Relaxed structures: TiGe2O6

Biaxial strain was applied to TiGe2O6 in the (001) plane. Positive strain is tensile. Indices refer to the conventional cell of the ordered crystal (C2). The atoms and the rest of the lattice relaxed, so that the only stress is the imposed one.

TiGe2O6 (C2), +0.75% biaxial strain in the (001) plane, relaxed in PBEsol (Quantum ESPRESSO):
{"group": "C2", "cell": {"a": 9.577, "b": 5.014, "c": 5.755, "beta": 91.69}, "sites": [["Ge", "4c", 0.2374, 0.7739, 0.8357], ["O", "4c", 0.0803, 0.6544, 0.7171], ["O", "4c", 0.1307, 0.2368, 0.365], ["O", "4c", 0.2176, 0.1147, 0.9001], ["Ti", "2b", 0, 0.4405, 0.5]]}

TiGe2O6 (C2), +1.5% biaxial strain in the (001) plane, relaxed in PBEsol (Quantum ESPRESSO):
{"group": "C2", "cell": {"a": 9.648, "b": 5.051, "c": 5.74, "beta": 91.9}, "sites": [["Ge", "4c", 0.2389, 0.7737, 0.836], ["O", "4c", 0.0838, 0.6542, 0.7138], ["O", "4c", 0.1281, 0.2395, 0.3611], ["O", "4c", 0.218, 0.1118, 0.9], ["Ti", "2b", 0, 0.4417, 0.5]]}

TiGe2O6 (C2), +2.25% biaxial strain in the (001) plane, relaxed in PBEsol (Quantum ESPRESSO):
{"group": "C2", "cell": {"a": 9.719, "b": 5.089, "c": 5.725, "beta": 92.1}, "sites": [["Ge", "4c", 0.2405, 0.7733, 0.8363], ["O", "4c", 0.0873, 0.6539, 0.7102], ["O", "4c", 0.1254, 0.2423, 0.3568], ["O", "4c", 0.2183, 0.1089, 0.8999], ["Ti", "2b", 0, 0.4431, 0.5]]}

TiGe2O6 (C2), +2.25% biaxial strain in the (001) plane, other dimensions held, relaxed in PBEsol (Quantum ESPRESSO):
{"group": "C2", "cell": {"a": 9.719, "b": 5.089, "c": 5.768, "beta": 91.51}, "sites": [["Ge", "4c", 0.2402, 0.7716, 0.8362], ["O", "4c", 0.0875, 0.6549, 0.7093], ["O", "4c", 0.1253, 0.2439, 0.3576], ["O", "4c", 0.2187, 0.1064, 0.9033], ["Ti", "2b", 0, 0.4462, 0.5]]}
